Relaxed structures: C8H10ClN3O

Hydrostatic pressure was applied to C8H10ClN3O. The atoms and the lattice relaxed at each pressure.

C8H10ClN3O (P-1), relaxed in r2SCAN+D3(BJ) (our DFT code):
{"group": "P-1", "cell": {"a": 7.014, "b": 8.416, "c": 8.605, "alpha": 114.39, "beta": 99.2, "gamma": 90.39}, "sites": [["C", "2i", 0.0009, 0.8322, 0.5926], ["C", "2i", 0.0186, 0.9861, 0.7434], ["C", "2i", 0.1237, 0.9806, 0.1553], ["C", "2i", 0.1272, 0.6362, 0.3178], ["C", "2i", 0.1376, 0.787, 0.4745], ["C", "2i", 0.2818, 0.1024, 0.2012], ["C", "2i", 0.2876, 0.6584, 0.2539], ["C", "2i", 0.2943, 0.253, 0.3505], ["Cl", "2i", 0.3136, 0.6172, 0.7909], ["H", "2i", 0.0175, 0.5281, 0.2576], ["H", "2i", 0.1136, 0.8592, 0.04], ["H", "2i", 0.1427, 0.0789, 0.7785], ["H", "2i", 0.1798, 0.3941, 0.5632], ["H", "2i", 0.3327, 0.3918, 0.8639], ["H", "2i", 0.3384, 0.5781, 0.1372], ["H", "2i", 0.3951, 0.0812, 0.125], ["H", "2i", 0.4126, 0.3532, 0.396], ["H", "2i", 0.4469, 0.3158, 0.9853], ["H", "2i", 0.4938, 0.1309, 0.6421], ["N", "2i", 0.1563, 0.2811, 0.4487], ["N", "2i", 0.2954, 0.8946, 0.5044], ["N", "2i", 0.3828, 0.8123, 0.3687], ["O", "2i", 0.3477, 0.2855, 0.8822]]}

C8H10ClN3O (P-1), relaxed in rVV10 (our DFT code):
{"group": "P-1", "cell": {"a": 7.006, "b": 8.413, "c": 8.648, "alpha": 114.33, "beta": 99.21, "gamma": 90.26}, "sites": [["C", "2i", 0.0002, 0.1683, 0.4062], ["C", "2i", 0.0171, 0.9865, 0.7447], ["C", "2i", 0.1258, 0.98, 0.1533], ["C", "2i", 0.1277, 0.6354, 0.3189], ["C", "2i", 0.1374, 0.7868, 0.4757], ["C", "2i", 0.2843, 0.1027, 0.1985], ["C", "2i", 0.2888, 0.6577, 0.2545], ["C", "2i", 0.297, 0.2544, 0.3477], ["Cl", "2i", 0.3108, 0.6204, 0.794], ["H", "2i", 0.0176, 0.5265, 0.2586], ["H", "2i", 0.116, 0.8577, 0.0381], ["H", "2i", 0.1417, 0.0801, 0.7798], ["H", "2i", 0.1823, 0.3966, 0.5619], ["H", "2i", 0.3288, 0.3932, 0.8656], ["H", "2i", 0.3394, 0.5767, 0.1376], ["H", "2i", 0.398, 0.0817, 0.1217], ["H", "2i", 0.4158, 0.3552, 0.392], ["H", "2i", 0.4465, 0.3146, 0.9859], ["H", "2i", 0.4908, 0.1295, 0.6418], ["N", "2i", 0.1585, 0.2828, 0.4471], ["N", "2i", 0.2963, 0.8957, 0.5056], ["N", "2i", 0.3849, 0.8127, 0.3691], ["O", "2i", 0.3446, 0.285, 0.8832]]}

C8H10ClN3O (P-1), relaxed in BEEF-vdW (VASP):
{"group": "P-1", "cell": {"a": 7.289, "b": 8.849, "c": 8.953, "alpha": 115.14, "beta": 97.55, "gamma": 92.39}, "sites": [["C", "2i", 0.0003, 0.8276, 0.5884], ["C", "2i", 0.0223, 0.977, 0.7357], ["C", "2i", 0.1141, 0.9877, 0.1629], ["C", "2i", 0.1202, 0.6361, 0.319], ["C", "2i", 0.1319, 0.7824, 0.4717], ["C", "2i", 0.2712, 0.1032, 0.2046], ["C", "2i", 0.2764, 0.6572, 0.2558], ["C", "2i", 0.2887, 0.2498, 0.3501], ["Cl", "2i", 0.318, 0.6073, 0.7897], ["H", "2i", 0.0128, 0.5316, 0.2613], ["H", "2i", 0.0994, 0.8698, 0.0514], ["H", "2i", 0.1447, 0.0649, 0.7681], ["H", "2i", 0.1835, 0.3885, 0.5598], ["H", "2i", 0.3248, 0.5796, 0.1426], ["H", "2i", 0.3332, 0.3848, 0.868], ["H", "2i", 0.3791, 0.0804, 0.1278], ["H", "2i", 0.4059, 0.3451, 0.3921], ["H", "2i", 0.4415, 0.3174, 0.9854], ["H", "2i", 0.4909, 0.8601, 0.3557], ["N", "2i", 0.1565, 0.2797, 0.4489], ["N", "2i", 0.2872, 0.887, 0.5002], ["N", "2i", 0.3709, 0.8067, 0.3672], ["O", "2i", 0.3466, 0.2845, 0.8863]]}

C8H10ClN3O (P-1), at 0.5 GPa, relaxed in r2SCAN+D3(BJ) (our DFT code):
{"group": "P-1", "cell": {"a": 6.915, "b": 8.307, "c": 8.505, "alpha": 66.05, "beta": 80.59, "gamma": 89.34}, "sites": [["C", "2i", 0.0003, 0.17, 0.593], ["C", "2i", 0.015, 0.9839, 0.2552], ["C", "2i", 0.1298, 0.9833, 0.8466], ["C", "2i", 0.13, 0.6365, 0.6851], ["C", "2i", 0.1386, 0.786, 0.526], ["C", "2i", 0.2876, 0.106, 0.8004], ["C", "2i", 0.2921, 0.6603, 0.7489], ["C", "2i", 0.2975, 0.2569, 0.6502], ["Cl", "2i", 0.3095, 0.6188, 0.2072], ["H", "2i", 0.0205, 0.528, 0.7469], ["H", "2i", 0.1219, 0.8614, 0.9624], ["H", "2i", 0.1391, 0.0773, 0.2198], ["H", "2i", 0.1791, 0.3973, 0.436], ["H", "2i", 0.3249, 0.3901, 0.1349], ["H", "2i", 0.3441, 0.5819, 0.8672], ["H", "2i", 0.4032, 0.0853, 0.8768], ["H", "2i", 0.4156, 0.3577, 0.6044], ["H", "2i", 0.4428, 0.3127, 0.012], ["H", "2i", 0.4894, 0.128, 0.3581], ["N", "2i", 0.1573, 0.2842, 0.5513], ["N", "2i", 0.2971, 0.8943, 0.4948], ["N", "2i", 0.3867, 0.8137, 0.6319], ["O", "2i", 0.3407, 0.283, 0.1147]]}

C8H10ClN3O (P-1), at 0.5 GPa, relaxed in rVV10 (our DFT code):
{"group": "P-1", "cell": {"a": 6.903, "b": 8.331, "c": 8.556, "alpha": 66.05, "beta": 80.54, "gamma": 89.25}, "sites": [["C", "2i", 0.0016, 0.1706, 0.5938], ["C", "2i", 0.0135, 0.9839, 0.2544], ["C", "2i", 0.1304, 0.6358, 0.6841], ["C", "2i", 0.1317, 0.983, 0.8482], ["C", "2i", 0.1383, 0.7858, 0.5251], ["C", "2i", 0.2901, 0.1063, 0.8028], ["C", "2i", 0.2932, 0.6598, 0.7483], ["C", "2i", 0.3005, 0.258, 0.6528], ["Cl", "2i", 0.3069, 0.6215, 0.2043], ["H", "2i", 0.0204, 0.5268, 0.7459], ["H", "2i", 0.124, 0.8604, 0.9639], ["H", "2i", 0.1383, 0.078, 0.219], ["H", "2i", 0.1821, 0.3994, 0.4371], ["H", "2i", 0.3205, 0.3916, 0.1334], ["H", "2i", 0.3449, 0.5808, 0.8668], ["H", "2i", 0.406, 0.0856, 0.8799], ["H", "2i", 0.4193, 0.3591, 0.6083], ["H", "2i", 0.442, 0.3123, 0.0114], ["H", "2i", 0.4864, 0.1268, 0.3583], ["N", "2i", 0.1598, 0.2857, 0.5527], ["N", "2i", 0.2978, 0.8953, 0.4938], ["N", "2i", 0.3886, 0.8141, 0.6317], ["O", "2i", 0.3371, 0.2831, 0.1138]]}

C8H10ClN3O (P-1), at 0.5 GPa, relaxed in BEEF-vdW (VASP):
{"group": "P-1", "cell": {"a": 7.126, "b": 8.723, "c": 8.818, "alpha": 114.76, "beta": 97.9, "gamma": 90.93}, "sites": [["C", "2i", 0.0007, 0.1721, 0.4085], ["C", "2i", 0.017, 0.9776, 0.74], ["C", "2i", 0.1234, 0.9882, 0.1581], ["C", "2i", 0.1257, 0.6391, 0.3182], ["C", "2i", 0.1345, 0.7844, 0.4736], ["C", "2i", 0.2799, 0.1056, 0.2005], ["C", "2i", 0.2841, 0.6623, 0.2546], ["C", "2i", 0.2928, 0.2528, 0.347], ["Cl", "2i", 0.3108, 0.6082, 0.7909], ["H", "2i", 0.0188, 0.534, 0.2588], ["H", "2i", 0.1126, 0.8698, 0.0459], ["H", "2i", 0.1392, 0.0668, 0.773], ["H", "2i", 0.181, 0.3904, 0.5585], ["H", "2i", 0.323, 0.3832, 0.87], ["H", "2i", 0.3344, 0.5866, 0.1393], ["H", "2i", 0.3909, 0.0838, 0.1235], ["H", "2i", 0.4092, 0.3494, 0.3895], ["H", "2i", 0.4377, 0.3158, 0.9901], ["H", "2i", 0.4982, 0.8668, 0.3575], ["N", "2i", 0.157, 0.2814, 0.4465], ["N", "2i", 0.2904, 0.8902, 0.5034], ["N", "2i", 0.3773, 0.8116, 0.3684], ["O", "2i", 0.3384, 0.2828, 0.8916]]}

C8H10ClN3O (P-1), at 1 GPa, relaxed in r2SCAN+D3(BJ) (our DFT code):
{"group": "P-1", "cell": {"a": 6.863, "b": 8.208, "c": 8.433, "alpha": 66.21, "beta": 80.27, "gamma": 88.73}, "sites": [["C", "2i", 0.0014, 0.171, 0.5931], ["C", "2i", 0.0137, 0.9839, 0.254], ["C", "2i", 0.1298, 0.6348, 0.6875], ["C", "2i", 0.1319, 0.9827, 0.8485], ["C", "2i", 0.1383, 0.7847, 0.5267], ["C", "2i", 0.2901, 0.1061, 0.8022], ["C", "2i", 0.2929, 0.6589, 0.7513], ["C", "2i", 0.2995, 0.2582, 0.651], ["Cl", "2i", 0.3087, 0.6219, 0.2057], ["H", "2i", 0.0199, 0.5259, 0.7504], ["H", "2i", 0.1245, 0.8597, 0.9651], ["H", "2i", 0.1382, 0.0778, 0.2184], ["H", "2i", 0.1801, 0.4, 0.4352], ["H", "2i", 0.3229, 0.3904, 0.136], ["H", "2i", 0.345, 0.5804, 0.8707], ["H", "2i", 0.4065, 0.0848, 0.879], ["H", "2i", 0.4179, 0.3595, 0.605], ["H", "2i", 0.4422, 0.3105, 0.0124], ["H", "2i", 0.4877, 0.1285, 0.3574], ["N", "2i", 0.1587, 0.286, 0.5512], ["N", "2i", 0.2976, 0.8935, 0.4946], ["N", "2i", 0.3879, 0.8127, 0.6327], ["O", "2i", 0.3386, 0.2818, 0.1155]]}

C8H10ClN3O (P-1), at 1 GPa, relaxed in rVV10 (our DFT code):
{"group": "P-1", "cell": {"a": 6.859, "b": 8.237, "c": 8.489, "alpha": 66.16, "beta": 80.2, "gamma": 88.71}, "sites": [["C", "2i", 0.0026, 0.1714, 0.5942], ["C", "2i", 0.0124, 0.9843, 0.2531], ["C", "2i", 0.1293, 0.6342, 0.6862], ["C", "2i", 0.1334, 0.982, 0.8502], ["C", "2i", 0.1376, 0.7847, 0.5256], ["C", "2i", 0.2921, 0.106, 0.8047], ["C", "2i", 0.2928, 0.6582, 0.7506], ["C", "2i", 0.3022, 0.2591, 0.6538], ["Cl", "2i", 0.3066, 0.6244, 0.2031], ["H", "2i", 0.0188, 0.5248, 0.749], ["H", "2i", 0.126, 0.8583, 0.9665], ["H", "2i", 0.1375, 0.0789, 0.2175], ["H", "2i", 0.1832, 0.4018, 0.4366], ["H", "2i", 0.3198, 0.3916, 0.1352], ["H", "2i", 0.3443, 0.579, 0.8703], ["H", "2i", 0.4086, 0.0847, 0.8821], ["H", "2i", 0.4213, 0.3607, 0.6091], ["H", "2i", 0.4422, 0.3099, 0.0125], ["H", "2i", 0.4855, 0.1276, 0.3574], ["N", "2i", 0.1611, 0.2872, 0.5529], ["N", "2i", 0.298, 0.8945, 0.4935], ["N", "2i", 0.3891, 0.813, 0.6324], ["O", "2i", 0.3363, 0.2815, 0.1156]]}

C8H10ClN3O (P-1), at 1 GPa, relaxed in BEEF-vdW (VASP):
{"group": "P-1", "cell": {"a": 7.036, "b": 8.577, "c": 8.736, "alpha": 65.46, "beta": 81.7, "gamma": 89.94}, "sites": [["C", "2i", 0.0023, 0.1731, 0.5917], ["C", "2i", 0.0146, 0.9777, 0.2584], ["C", "2i", 0.1262, 0.6377, 0.6844], ["C", "2i", 0.1275, 0.9878, 0.8442], ["C", "2i", 0.1344, 0.7835, 0.5271], ["C", "2i", 0.2845, 0.1062, 0.8012], ["C", "2i", 0.286, 0.6615, 0.7481], ["C", "2i", 0.2963, 0.2546, 0.6534], ["Cl", "2i", 0.3083, 0.6122, 0.207], ["H", "2i", 0.019, 0.5319, 0.7449], ["H", "2i", 0.1177, 0.8683, 0.9575], ["H", "2i", 0.1373, 0.0675, 0.2249], ["H", "2i", 0.1821, 0.3933, 0.4402], ["H", "2i", 0.3198, 0.3838, 0.1301], ["H", "2i", 0.3369, 0.5858, 0.8646], ["H", "2i", 0.397, 0.0841, 0.8785], ["H", "2i", 0.413, 0.352, 0.6105], ["H", "2i", 0.4376, 0.3138, 0.0094], ["H", "2i", 0.499, 0.1327, 0.3568], ["N", "2i", 0.159, 0.2834, 0.5531], ["N", "2i", 0.2912, 0.89, 0.4963], ["N", "2i", 0.3795, 0.8113, 0.6326], ["O", "2i", 0.3361, 0.2817, 0.1079]]}

C8H10ClN3O (P-1), at 1.5 GPa, relaxed in r2SCAN+D3(BJ) (our DFT code):
{"group": "P-1", "cell": {"a": 6.803, "b": 8.122, "c": 8.388, "alpha": 66.4, "beta": 80.04, "gamma": 88.07}, "sites": [["C", "2i", 0.0019, 0.1729, 0.5924], ["C", "2i", 0.0132, 0.9824, 0.2539], ["C", "2i", 0.1301, 0.6339, 0.6906], ["C", "2i", 0.1333, 0.9838, 0.8494], ["C", "2i", 0.1384, 0.7832, 0.5282], ["C", "2i", 0.292, 0.1074, 0.8031], ["C", "2i", 0.294, 0.659, 0.7543], ["C", "2i", 0.3012, 0.2601, 0.6512], ["Cl", "2i", 0.3077, 0.6236, 0.2045], ["H", "2i", 0.0198, 0.5249, 0.7546], ["H", "2i", 0.1262, 0.8602, 0.9663], ["H", "2i", 0.1382, 0.0764, 0.2183], ["H", "2i", 0.1809, 0.4024, 0.4339], ["H", "2i", 0.3199, 0.3896, 0.1362], ["H", "2i", 0.346, 0.5817, 0.875], ["H", "2i", 0.4092, 0.0857, 0.8803], ["H", "2i", 0.4201, 0.3616, 0.6051], ["H", "2i", 0.4405, 0.3087, 0.0113], ["H", "2i", 0.4858, 0.1278, 0.3564], ["N", "2i", 0.1597, 0.2881, 0.5505], ["N", "2i", 0.2985, 0.8924, 0.495], ["N", "2i", 0.3895, 0.8125, 0.6341], ["O", "2i", 0.3357, 0.2802, 0.1146]]}

C8H10ClN3O (P-1), at 1.5 GPa, relaxed in rVV10 (our DFT code):
{"group": "P-1", "cell": {"a": 6.803, "b": 8.149, "c": 8.461, "alpha": 66.26, "beta": 79.9, "gamma": 88.03}, "sites": [["C", "2i", 0.003, 0.1732, 0.5933], ["C", "2i", 0.0124, 0.983, 0.2531], ["C", "2i", 0.129, 0.6332, 0.6895], ["C", "2i", 0.1338, 0.9829, 0.8509], ["C", "2i", 0.1375, 0.7832, 0.5272], ["C", "2i", 0.2929, 0.1075, 0.8055], ["C", "2i", 0.2933, 0.658, 0.7536], ["C", "2i", 0.3032, 0.2612, 0.6537], ["Cl", "2i", 0.3063, 0.6266, 0.202], ["H", "2i", 0.018, 0.5236, 0.7534], ["H", "2i", 0.1265, 0.8585, 0.9677], ["H", "2i", 0.1379, 0.0778, 0.2175], ["H", "2i", 0.184, 0.4046, 0.4351], ["H", "2i", 0.3181, 0.3917, 0.1356], ["H", "2i", 0.3443, 0.5797, 0.8744], ["H", "2i", 0.4098, 0.0858, 0.8835], ["H", "2i", 0.4226, 0.3633, 0.609], ["H", "2i", 0.4412, 0.3082, 0.0121], ["H", "2i", 0.484, 0.1272, 0.3567], ["N", "2i", 0.1618, 0.2895, 0.5519], ["N", "2i", 0.2987, 0.8935, 0.4939], ["N", "2i", 0.3902, 0.8126, 0.6337], ["O", "2i", 0.3342, 0.2805, 0.1154]]}

C8H10ClN3O (P-1), at 1.5 GPa, relaxed in BEEF-vdW (VASP):
{"group": "P-1", "cell": {"a": 6.945, "b": 8.465, "c": 8.674, "alpha": 65.75, "beta": 81.31, "gamma": 89.06}, "sites": [["C", "2i", 0.0021, 0.1743, 0.5915], ["C", "2i", 0.0141, 0.977, 0.2578], ["C", "2i", 0.1279, 0.6383, 0.6874], ["C", "2i", 0.1293, 0.9885, 0.8455], ["C", "2i", 0.1358, 0.7832, 0.5281], ["C", "2i", 0.2867, 0.1079, 0.8025], ["C", "2i", 0.2889, 0.6635, 0.7509], ["C", "2i", 0.2975, 0.257, 0.654], ["Cl", "2i", 0.3059, 0.6142, 0.2061], ["H", "2i", 0.0203, 0.5322, 0.7492], ["H", "2i", 0.1204, 0.8684, 0.9593], ["H", "2i", 0.1373, 0.0673, 0.2242], ["H", "2i", 0.1817, 0.3957, 0.4394], ["H", "2i", 0.3157, 0.3844, 0.1293], ["H", "2i", 0.3398, 0.5893, 0.8688], ["H", "2i", 0.4004, 0.0857, 0.8803], ["H", "2i", 0.4145, 0.3549, 0.6111], ["H", "2i", 0.4355, 0.313, 0.007], ["H", "2i", 0.4949, 0.1298, 0.3567], ["N", "2i", 0.1591, 0.2854, 0.5529], ["N", "2i", 0.2935, 0.8905, 0.4961], ["N", "2i", 0.3828, 0.8131, 0.6335], ["O", "2i", 0.3317, 0.2816, 0.1052]]}
